Relaxed structures: WMoTe4

In a sheet of WMoTe4, every Mo atom was replaced by V or Nb. Each began in the structure of WMoTe4, and the atoms and the in-plane lattice relaxed within its symmetry.

A sheet of WMoTe4, relaxed in rev-vdW-DF2 (CP2K):
6
Lattice="3.5826 0 0 0 6.2062 0 0 0 16.6516" pbc="T T F"
Te 0 2.067 6.507
Te 1.791 5.173 6.504
W 1.791 3.109 8.324
Mo 0 6.201 8.324
Te 0 2.067 10.142
Te 1.791 5.173 10.145

A sheet of WVTe4, spin-polarized, relaxed in PBEsol (our DFT code):
6
Lattice="3.4892 0 0 0 6.0588 0 0 0 16.6128" pbc="T T F"
Te 0 1.992 6.476
Te 1.745 5.074 6.572
V 0 0.074 8.306
W 1.745 2.96 8.306
Te 1.745 5.074 10.041
Te 0 1.992 10.137

A sheet of WVTe4, spin-polarized, relaxed in r2SCAN (our DFT code):
6
Lattice="3.5748 0 0 0 6.2678 0 0 0 16.6128" pbc="T T F"
Te 0 2.08 6.533
Te 1.787 5.238 6.556
V 0 0.001 8.306
W 1.787 3.121 8.306
Te 0 2.08 10.08
Te 1.787 5.238 10.057

A sheet of WNbTe4, relaxed in rev-vdW-DF2 (CP2K):
6
Lattice="3.6317 0 0 0 6.2871 0 0 0 16.679" pbc="T T F"
Te 1.816 5.222 6.419
Te 0 2.114 6.565
W 1.816 3.252 8.339
Nb 0 6.178 8.339
Te 0 2.114 10.114
Te 1.816 5.222 10.259

A sheet of WVTe4, held on the lattice of WMoTe4, spin-polarized, relaxed in PBEsol (our DFT code):
6
Lattice="3.4934 0 0 0 6.052 0 0 0 16.6516" pbc="T T F"
Te 0 1.991 6.494
Te 1.747 5.068 6.59
V 0 0.074 8.324
W 1.747 2.956 8.324
Te 1.747 5.068 10.058
Te 0 1.991 10.155

A sheet of WVTe4, held on the lattice of WMoTe4, spin-polarized, relaxed in r2SCAN (our DFT code):
6
Lattice="3.5616 0 0 0 6.1706 0 0 0 16.6516" pbc="T T F"
Te 0 2.046 6.542
Te 1.781 5.162 6.561
W 1.781 3.071 8.324
V 0 6.167 8.324
Te 0 2.046 10.107
Te 1.781 5.162 10.088
